Relaxed structures: Zr4PtCu

Films of Zr4PtCu with (110) faces were cut to different thicknesses. Each has the bulk's composition, and bare surfaces. The in-plane lattice was held at the bulk's, and all atoms relaxed.

Zr4PtCu (P4/mmm), relaxed in PBEsol:
{"group": "P4/mmm", "cell": {"a": 3.279, "c": 10.693}, "sites": [["Cu", "1d", 0.5, 0.5, 0.5], ["Pt", "1a", 0, 0, 0], ["Zr", "2g", 0, 0, 0.3464], ["Zr", "2h", 0.5, 0.5, 0.1553]]}

The (110) surface of Zr4PtCu (P4/mmm), 4.6 Å film, relaxed in r2SCAN:
12
Lattice="10.8363 0 0 0 4.6763 0 0 0 15.3185" pbc="T T F"
Zr 1.62 0 6.517
Zr 9.216 0 6.517
Cu 5.418 0 6.621
Pt 0 2.338 6.66
Zr 3.74 2.338 6.691
Zr 7.096 2.338 6.691
Zr 3.74 0 8.627
Zr 7.096 0 8.627
Pt 0 0 8.659
Cu 5.418 2.338 8.697
Zr 1.62 2.338 8.801
Zr 9.216 2.338 8.801

The (110) surface of Zr4PtCu (P4/mmm), 4.6 Å film, relaxed in PBEsol:
12
Lattice="10.693 0 0 0 4.6369 0 0 0 15.3185" pbc="T T F"
Zr 1.615 0 6.526
Zr 9.078 0 6.526
Cu 5.346 0 6.564
Pt 0 2.318 6.657
Zr 3.704 2.318 6.707
Zr 6.989 2.318 6.707
Zr 3.704 0 8.611
Zr 6.989 0 8.611
Pt 0 0 8.661
Zr 1.615 2.318 8.793
Cu 5.346 2.318 8.754
Zr 9.078 2.318 8.793

The (110) surface of Zr4PtCu (P4/mmm), 7.0 Å film, relaxed in r2SCAN:
18
Lattice="10.8363 0 0 0 4.6763 0 0 0 17.637" pbc="T T F"
Zr 1.609 0 6.503
Zr 9.227 0 6.503
Pt 0 2.338 6.599
Zr 3.832 2.338 6.624
Zr 7.004 2.338 6.624
Cu 5.418 0 6.691
Pt 0 0 8.818
Zr 3.725 0 8.818
Zr 7.112 0 8.818
Zr 1.704 2.338 8.818
Cu 5.418 2.338 8.818
Zr 9.132 2.338 8.818
Cu 5.418 0 10.946
Pt 0 2.338 11.038
Zr 3.832 2.338 11.013
Zr 7.004 2.338 11.013
Zr 1.609 0 11.134
Zr 9.227 0 11.134

The (110) surface of Zr4PtCu (P4/mmm), 7.0 Å film, relaxed in PBEsol:
18
Lattice="10.693 0 0 0 4.6369 0 0 0 17.637" pbc="T T F"
Zr 1.589 0 6.5
Zr 9.104 0 6.5
Pt 0 2.318 6.602
Zr 3.772 2.318 6.641
Zr 6.921 2.318 6.641
Cu 5.346 0 6.711
Pt 0 0 8.818
Zr 3.658 0 8.818
Zr 7.035 0 8.818
Zr 1.673 2.318 8.818
Cu 5.346 2.318 8.818
Zr 9.02 2.318 8.818
Cu 5.346 0 10.926
Pt 0 2.318 11.035
Zr 3.772 2.318 10.996
Zr 6.921 2.318 10.996
Zr 1.589 0 11.137
Zr 9.104 0 11.137

The (110) surface of Zr4PtCu (P4/mmm), 9.3 Å film, relaxed in r2SCAN:
24
Lattice="10.8363 0 0 0 4.6763 0 0 0 19.9555" pbc="T T F"
Zr 1.618 0 6.49
Zr 9.218 0 6.49
Pt 0 2.338 6.501
Cu 5.418 0 6.669
Zr 3.836 2.338 6.667
Zr 7 2.338 6.667
Pt 0 0 8.686
Zr 3.715 0 8.805
Zr 7.121 0 8.805
Zr 1.673 2.338 8.775
Zr 9.163 2.338 8.775
Cu 5.418 2.338 8.945
Cu 5.418 0 11.011
Zr 1.673 0 11.181
Zr 9.163 0 11.181
Zr 3.715 2.338 11.15
Zr 7.121 2.338 11.15
Pt 0 2.338 11.27
Zr 3.836 0 13.288
Zr 7 0 13.288
Cu 5.418 2.338 13.287
Pt 0 0 13.454
Zr 1.618 2.338 13.466
Zr 9.218 2.338 13.466

The (110) surface of Zr4PtCu (P4/mmm), 9.3 Å film, relaxed in PBEsol:
24
Lattice="10.693 0 0 0 4.6369 0 0 0 19.9555" pbc="T T F"
Zr 1.598 0 6.517
Zr 9.095 0 6.517
Pt 0 2.318 6.518
Cu 5.346 0 6.679
Zr 3.785 2.318 6.69
Zr 6.908 2.318 6.69
Pt 0 0 8.749
Zr 3.668 0 8.806
Zr 7.025 0 8.806
Zr 1.654 2.318 8.778
Zr 9.039 2.318 8.778
Cu 5.346 2.318 8.98
Cu 5.346 0 10.975
Zr 3.668 2.318 11.15
Zr 7.025 2.318 11.15
Zr 1.654 0 11.177
Zr 9.039 0 11.177
Pt 0 2.318 11.207
Zr 3.785 0 13.265
Zr 6.908 0 13.265
Cu 5.346 2.318 13.277
Pt 0 0 13.437
Zr 1.598 2.318 13.439
Zr 9.095 2.318 13.439
